Computed properties of BaSrLaRuO6 (F-43m)

This crystal was built from Ba2CaRuO6 (Fm-3m) by replacing 50% of the Ba by Sr in an ordered pattern, then replacing Ca by La.

Structure relaxed by r2SCAN in our DFT code. Relaxed separately: the hybrid HSE06 (our DFT code) and PBEsol (VASP).

Computing times, on virtual CPUs of a shared AMD EPYC server
Method | k-points | One run
r2SCAN (our DFT code) | 7×7×7 | 85 s on 1 CPU
r2SCAN (VASP) | 7×7×7 | not given
PBEsol (VASP) | 7×7×7 | not given
r2SCAN+rVV10 (our DFT code) | 7×7×7 | 55 s on 1 CPU
OFR2 (VASP) | 7×7×7 | not given
HSE06 (our DFT code) | 7×7×7 | 2 min on 12 CPUs
PBEsol+DMFT (w2dynamics) | 10×10×10 | not given
One run is the wall time to compute the 10-atom cell from scratch, at fixed geometry with those k-points, plus any analysis of its bands, orbitals and charges, which differs between methods. DMFT's k-points and times are for primitive cells, which can have fewer atoms, and one run covers its bands and all the iterations of its loop.

A machine-learned potential finds that this structure, once disturbed, distorts and gains at least 31 meV per atom. Bulk BaSrLaRuO6 was computed with parallel spins. At its relaxed geometry under PBEsol, one antiparallel start ends about 95 meV per magnetic atom lower, so the moment, gap and stability given are not the ground state's.

data_BaSrLaRuO6
_symmetry_space_group_name_H-M 'F-43m'
_symmetry_Int_Tables_number 216
_cell_length_a 8.53
_cell_length_b 8.53
_cell_length_c 8.53
_cell_angle_alpha 90
_cell_angle_beta 90
_cell_angle_gamma 90
loop_
_atom_site_label
_atom_site_fract_x
_atom_site_fract_y
_atom_site_fract_z
O1 0 0 0.2722
La1 0 0 0
Ru1 0 0 0.5
Sr1 0.25 0.25 0.75
Ba1 0.25 0.25 0.25

La has 6 O at 2.32 Å; Ru has 6 O at 1.94 Å.

At 0 K, HSE06 finds it unstable in this magnetic order.

Property | r2SCAN | HSE06 | PBEsol
Band gap (eV) | 0.94 | 2.16 | 0.00
Formation energy (eV/atom) | −2.593 | −2.407 | −2.438
Spin moment per atom (μB) | 0.30 | 0.30 | 0.30
Volume per atom (Å³) | 15.52 | 15.36 | 15.21
Harmonic-mean electron mass (m_e) | 0.791 | 0.717 | n/a
Highest TO phonon at Γ (cm⁻¹) | n/a | 802 | n/a

In r2SCAN the valence edge is mainly O p and Ru d; the conduction edge is mainly Ru d. Dynamical mean-field theory (PBEsol+DMFT in w2dynamics; U = 4.8 eV and J = 0.62 eV on Ru d; a static U of 8 eV on O p; no 4f states) describes the paramagnet at 600 K. Such results depend on U and J, and a gap is typically 0.6 eV off. The paramagnet is an insulator, whose states are 50% Ru d just below the gap and 74% just above. It has a gap of about 1.0 eV and unscreened d moments of up to 2.4 μB.